Relaxed structures: HfZr2N3

Films of HfZr2N3 with (100) faces were cut to different thicknesses. Each has the bulk's composition, and bare surfaces. Indices refer to the conventional cell of the ordered crystal (P21/m). On the cubic axes of the simpler crystal in which Zr and Hf aren't told apart, (100) is of the type {211}. The in-plane lattice was held at the bulk's, and all atoms relaxed.

The (100) surface of HfZr2N3 (P21/m), 5.6 Å film, relaxed in PBE (Quantum ESPRESSO):
12
Lattice="3.2331 0 0 0 7.9299 0 0 0 17.6931" pbc="T T F"
Zr 0.808 1.365 6.711
N 0.808 5.187 6.723
Zr 2.425 4.118 7.366
N 2.425 0.078 7.511
Hf 0.808 6.637 8.194
N 0.808 2.578 8.396
N 2.425 5.342 9.298
Hf 2.425 1.283 9.499
N 0.808 7.842 10.182
Zr 0.808 3.802 10.327
N 2.425 2.733 10.97
Zr 2.425 6.555 10.982

The (100) surface of HfZr2N3 (P21/m), 11.2 Å film, relaxed in PBE (Quantum ESPRESSO):
24
Lattice="3.2331 0 0 0 7.9299 0 0 0 23.3053" pbc="T T F"
Zr 0.808 1.291 6.697
N 0.808 5.208 6.765
Zr 2.425 4.102 7.323
N 2.425 0.022 7.515
Hf 0.808 6.626 8.294
N 0.808 2.587 8.378
N 2.425 5.293 9.277
Hf 2.425 1.327 9.367
Zr 0.808 3.909 10.226
N 0.808 7.923 10.207
N 2.425 2.648 11.214
Zr 2.425 6.594 11.205
Zr 0.808 1.321 12.1
N 0.808 5.266 12.091
Zr 2.425 4.006 13.079
N 2.425 7.922 13.099
Hf 0.808 6.588 13.938
N 0.808 2.622 14.029
N 2.425 5.328 14.928
Hf 2.425 1.289 15.011
N 0.808 7.892 15.79
Zr 0.808 3.813 15.983
N 2.425 2.706 16.541
Zr 2.425 6.623 16.609

The (100) surface of HfZr2N3 (P21/m), 16.8 Å film, relaxed in PBE (Quantum ESPRESSO):
36
Lattice="3.2331 0 0 0 7.9299 0 0 0 28.9175" pbc="T T F"
Zr 0.808 1.285 6.691
N 0.808 5.21 6.755
Zr 2.425 4.101 7.314
N 2.425 0.027 7.512
Hf 0.808 6.62 8.293
N 0.808 2.583 8.371
N 2.425 5.291 9.27
Hf 2.425 1.328 9.371
Zr 0.808 3.931 10.223
N 0.808 7.925 10.206
N 2.425 2.64 11.181
Zr 2.425 6.601 11.202
Zr 0.808 1.311 12.115
N 0.808 5.289 12.12
Zr 2.425 3.959 13.043
N 2.425 7.898 13.109
N 0.808 2.601 14.017
Hf 0.808 6.593 13.989
Hf 2.425 1.316 14.928
N 2.425 5.309 14.901
N 0.808 0.012 15.809
Zr 0.808 3.95 15.875
N 2.425 2.621 16.798
Zr 2.425 6.599 16.802
Zr 0.808 1.309 17.716
N 0.808 5.269 17.737
Zr 2.425 3.979 18.695
N 2.425 7.915 18.711
Hf 0.808 6.582 19.547
N 0.808 2.619 19.648
N 2.425 5.327 20.547
Hf 2.425 1.29 20.624
N 0.808 7.882 21.405
Zr 0.808 3.809 21.603
N 2.425 2.7 22.162
Zr 2.425 6.624 22.227
